Hf3TiTe8 (R-3m)

The starting structure is a calculated one from the Alexandria database (agm006021646).

The geometry is from r2SCAN+D3(BJ) (our DFT code, 500 eV cutoff) under symmetry constraints. Single-point runs followed with the hybrid HSE06+D3(BJ) (our DFT code) and the hybrid HISS (our DFT code). Values from rVV10 (our DFT code) follow a separate relaxation.

Computing times, on virtual CPUs of a shared AMD EPYC server
Method | k-points | One run
r2SCAN+D3(BJ) (our DFT code) | 5×5×5 | 1.9 min on 2 CPUs
r2SCAN+D3(BJ) (GPAW) | 5×5×5 | not given
rVV10 (our DFT code) | 5×5×5 | 72 s on 1 CPU
MS-B86bl (VASP) | 5×5×5 | not given
r2SCAN (VASP) | 5×5×5 | not given
HSE06+D3(BJ) (our DFT code) | 5×5×5 | 70 s on 12 CPUs
HISS (our DFT code) | 5×5×5 | 62 s on 12 CPUs
PBEsol+DMFT (w2dynamics) | 6×6×6 | not given
One run is the wall time to compute the 12-atom cell from scratch, at fixed geometry with those k-points, plus any analysis of its bands, orbitals and charges, which differs between methods. DMFT's k-points and times are for primitive cells, which can have fewer atoms, and one run covers its bands and all the iterations of its loop.

HSE06+D3(BJ) tends to make a metal's bands too wide and its moments too large, so a GGA is often nearer to measurement. HISS tends to make a metal's bands too wide and its moments too large, so a GGA is often nearer to measurement. HISS is a doubly range-separated hybrid on PBE, with exact exchange only at middle range. The density of states is a broadened average over interpolated bands, and can be 20% or more from the value at the Fermi level itself.

{"space_group": "R-3m (No. 166, hexagonal axes)", "abc_angstrom": [7.848, 7.848, 20.806], "angles": [90, 90, 120], "sites": [["Ti", "3b", 0, 0, 0.5], ["Te", "6c", 0, 0, 0.2516], ["Te", "18h", 0.1705, 0.341, 0.0837], ["Hf", "9d", 0, 0.5, 0.5]]}

Property | Method and value
Formation energy (eV/atom) | r2SCAN+D3(BJ) gives −0.925, rVV10 gives −0.709
Volume per atom (Å³) | r2SCAN+D3(BJ) gives 30.83, rVV10 gives 31.39
Bulk modulus (GPa) | rVV10 gives 28
Density of states within 0.4 eV of E_F (states/eV per atom) | r2SCAN+D3(BJ) gives 0.28, HSE06+D3(BJ) gives 0.17, rVV10 gives 0.37, HISS gives 0.12
Shear modulus (GPa) | rVV10 gives 13
Highest phonon at Γ (cm⁻¹) | rVV10 gives 200

It has no band gap in r2SCAN+D3(BJ), and the states at the Fermi level are mainly Ti d, Hf d and Te p. It has none in HSE06+D3(BJ) or HISS either. Dynamical mean-field theory (PBEsol+DMFT in w2dynamics; U = 3.7 eV and J = 0.57 eV on Ti d; a static U of 2 eV on Te p) describes the paramagnet at 600 K. Such results depend on U and J, and some true Mott insulators stay metals. The paramagnet is a Fermi liquid. It has a mass enhancement of 1.1 and no large unscreened d moment.

At 0 K, rVV10 finds no imaginary vibration at the zone centre.